Tetragonal Pd3Bi2AlI2 from first principles

Pd3Bi2AlI2 was derived from Pd3In2AlI2 (I-4m2; itself made from Pd5AlI2 by substitution) by replacing In by Bi.

Method
We optimised the atoms and lattice with plane-wave PBE+D3(BJ) in VASP, keeping the symmetry.

Computing times, on virtual CPUs of a shared server
Method | k-points | Work | Runs | Total CPU time
PBE+D3(BJ) (VASP) | 10×10×10 | 5 cells of 8 atoms, relaxed | 34 | 1.8 h
This crystal was computed as one of a series. A total includes any relaxation, mostly from another method's geometry, and further runs for band edges, spin states, other properties or references, whose cells and meshes can differ.

A machine-learned potential finds that this structure, once disturbed, distorts and gains at least 82 meV per atom. The formation energy's elemental references include the I2 molecule. The density of states is a broadened average over interpolated bands, and can be 20% or more from the value at the Fermi level itself.

Properties
Method | Formation energy (eV/atom) | Volume per atom (Å³) | Density of states at E_F (states/eV per atom)
PBE+D3(BJ) | −0.395 | 24.52 | 0.39

It has no band gap in PBE+D3(BJ), and the states at the Fermi level are mainly Pd d and I p.

Structure
The crystal is tetragonal, I-4m2 (No. 119), with a = 3.752 Å, c = 27.863 Å. Its sites are Al 2b (0, 0, 1/2); Pd 4f (1/2, 0, 0.0688), 2a (0, 0, 0); Bi 4f (0, 1/2, 0.1092); I 4e (0, 0, 0.1985).